Crystal record: TiSnPt2S8 (P2/m)

The starting structure is that of SnS2 (P-3m1), with 1/2 of the Sn replaced by Pt and 1/4 of the Sn replaced by Ti in one ordered arrangement.

The geometry is from r2SCAN+rVV10 (our DFT code, 500 eV cutoff) under symmetry constraints. Single-point runs followed with the hybrid HSE06 (our DFT code). Values from rVV10 (our DFT code) follow a separate relaxation.

Computing times, on virtual CPUs of a shared AMD EPYC server
Method | k-points | One run
r2SCAN+rVV10 (our DFT code) | 5×9×3 | 97 s on 1 CPU
rVV10 (our DFT code) | 5×9×3 | 55 s on 1 CPU
revTPSS (VASP) | 5×9×3 | not given
HSE06 (our DFT code) | 5×9×3 | 1.7 min on 6 CPUs
PBEsol+DMFT (w2dynamics) | 10×6×4 | not given
One run is the wall time to compute the 12-atom cell from scratch, at fixed geometry with those k-points, plus any analysis of its bands, orbitals and charges, which differs between methods. DMFT's k-points and times are for primitive cells, which can have fewer atoms, and one run covers its bands and all the iterations of its loop.

Spin-orbit coupling is left out of the properties listed below, though the crystal holds Pt. The formation energy's elemental references include the S8 molecule.

The crystal is monoclinic (P2/m). Its primitive cell in extended XYZ format, in Å:
12
Lattice="6.1909 0 -0.0121 0 3.5401 0 -0.0331 0 11.0005" pbc="T T T"
S 1.041 1.77 1.223
S 2.14 0 4.087
S 1.081 1.77 6.941
S 2.023 0 9.774
S 4.135 0 1.214
S 5.077 1.77 4.048
S 4.017 0 6.901
S 5.117 1.77 9.765
Ti 3.079 1.77 5.494
Sn -0.017 0 5.5
Pt 0 0 0
Pt 3.095 1.77 -0.006

At 0 K, rVV10 finds it unstable, with imaginary vibration at the zone centre (down to 71i cm⁻¹).

Band gap (eV): r2SCAN+rVV10 gives 0.00, HSE06 gives 0.15, rVV10 gives 0.00
Formation energy (eV/atom): r2SCAN+rVV10 gives −0.770, rVV10 gives −0.686
Volume per atom (Å³): r2SCAN+rVV10 gives 20.09, rVV10 gives 20.37
Bulk modulus (GPa): r2SCAN+rVV10 gives 43, rVV10 gives 48

It has no band gap in r2SCAN+rVV10. Local-orbital LDA in the program SIESTA disagrees on the volume per atom, giving 18.15 Å³. LDA in the program GPAW disagrees on the volume per atom, giving 18.17 Å³. The tight-binding model GFN1-xTB has no result, as it relaxes the crystal to another structure. Dynamical mean-field theory (PBEsol+DMFT in w2dynamics; U = 3.7 eV and J = 0.57 eV on Ti d; a static U of 3 eV on S p) describes the paramagnet at 600 K. Such results depend on U and J, and some true Mott insulators stay metals. The paramagnet is a Fermi liquid. It has a mass enhancement of 1.0 and no large unscreened d moment.